Relaxed structures: Sc2TaVO8

Biaxial strain was applied to Sc2TaVO8 in the (001) plane. Positive strain is tensile. The atoms and the rest of the lattice relaxed, so that the only stress is the imposed one.

Sc2TaVO8 (I-4), unstable to distortion according to a learned potential, relaxed in r2SCAN+D3(BJ):
{"group": "I-4", "cell": {"a": 4.922, "c": 10.48}, "sites": [["O", "8g", 0.181, 0.7817, 0.8375], ["O", "8g", 0.1892, 0.2299, 0.4128], ["Sc", "2a", 0, 0, 0], ["Sc", "2c", 0, 0.5, 0.25], ["Ta", "2d", 0, 0.5, 0.75], ["V", "2b", 0, 0, 0.5]]}

Sc2TaVO8 (I-4), -1% biaxial strain in the (001) plane, relaxed in r2SCAN:
{"group": "I-4", "cell": {"a": 4.886, "c": 10.613}, "sites": [["O", "8g", 0.1822, 0.7822, 0.8368], ["O", "8g", 0.1909, 0.2303, 0.4137], ["Sc", "2a", 0, 0, 0], ["Sc", "2c", 0, 0.5, 0.25], ["Ta", "2d", 0, 0.5, 0.75], ["V", "2b", 0, 0, 0.5]]}

Sc2TaVO8 (I-4), -1% biaxial strain in the (001) plane, relaxed in PBEsol:
{"group": "I-4", "cell": {"a": 4.87, "c": 10.532}, "sites": [["O", "8g", 0.1838, 0.7834, 0.8378], ["O", "8g", 0.1936, 0.2287, 0.4124], ["Sc", "2a", 0, 0, 0], ["Sc", "2c", 0, 0.5, 0.25], ["Ta", "2d", 0, 0.5, 0.75], ["V", "2b", 0, 0, 0.5]]}

Sc2TaVO8 (I-4), -2% biaxial strain in the (001) plane, relaxed in r2SCAN:
{"group": "I-4", "cell": {"a": 4.837, "c": 10.701}, "sites": [["O", "8g", 0.184, 0.7827, 0.8367], ["O", "8g", 0.1929, 0.2305, 0.4139], ["Sc", "2a", 0, 0, 0], ["Sc", "2c", 0, 0.5, 0.25], ["Ta", "2d", 0, 0.5, 0.75], ["V", "2b", 0, 0, 0.5]]}

Sc2TaVO8 (I-4), -2% biaxial strain in the (001) plane, relaxed in PBEsol:
{"group": "I-4", "cell": {"a": 4.821, "c": 10.619}, "sites": [["O", "8g", 0.1854, 0.7839, 0.8377], ["O", "8g", 0.1955, 0.229, 0.4126], ["Sc", "2a", 0, 0, 0], ["Sc", "2c", 0, 0.5, 0.25], ["Ta", "2d", 0, 0.5, 0.75], ["V", "2b", 0, 0, 0.5]]}

Sc2TaVO8 (I-4), -3% biaxial strain in the (001) plane, relaxed in r2SCAN:
{"group": "I-4", "cell": {"a": 4.787, "c": 10.798}, "sites": [["O", "8g", 0.1854, 0.7832, 0.8366], ["O", "8g", 0.1945, 0.2309, 0.4142], ["Sc", "2a", 0, 0, 0], ["Sc", "2c", 0, 0.5, 0.25], ["Ta", "2d", 0, 0.5, 0.75], ["V", "2b", 0, 0, 0.5]]}

Sc2TaVO8 (I-4), -3% biaxial strain in the (001) plane, relaxed in PBEsol:
{"group": "I-4", "cell": {"a": 4.772, "c": 10.714}, "sites": [["O", "8g", 0.1866, 0.7843, 0.8377], ["O", "8g", 0.1968, 0.2295, 0.4129], ["Sc", "2a", 0, 0, 0], ["Sc", "2c", 0, 0.5, 0.25], ["Ta", "2d", 0, 0.5, 0.75], ["V", "2b", 0, 0, 0.5]]}

Sc2TaVO8 (I-4), -3% biaxial strain in the (001) plane, relaxed in r2SCAN+D3(BJ):
{"group": "I-4", "cell": {"a": 4.775, "c": 10.735}, "sites": [["O", "8g", 0.1859, 0.7832, 0.8373], ["O", "8g", 0.195, 0.2305, 0.4135], ["Sc", "2a", 0, 0, 0], ["Sc", "2c", 0, 0.5, 0.25], ["Ta", "2d", 0, 0.5, 0.75], ["V", "2b", 0, 0, 0.5]]}

Sc2TaVO8 (I-4), -3% biaxial strain in the (001) plane, other dimensions held, relaxed in r2SCAN:
{"group": "I-4", "cell": {"a": 4.787, "c": 10.533}, "sites": [["O", "8g", 0.1865, 0.7829, 0.8387], ["O", "8g", 0.1955, 0.2291, 0.4119], ["Sc", "2a", 0, 0, 0], ["Sc", "2c", 0, 0.5, 0.25], ["Ta", "2d", 0, 0.5, 0.75], ["V", "2b", 0, 0, 0.5]]}

Sc2TaVO8 (I-4), -3% biaxial strain in the (001) plane, other dimensions held, relaxed in PBEsol:
{"group": "I-4", "cell": {"a": 4.772, "c": 10.453}, "sites": [["O", "8g", 0.1882, 0.7839, 0.8398], ["O", "8g", 0.1983, 0.2274, 0.4105], ["Sc", "2a", 0, 0, 0], ["Sc", "2c", 0, 0.5, 0.25], ["Ta", "2d", 0, 0.5, 0.75], ["V", "2b", 0, 0, 0.5]]}
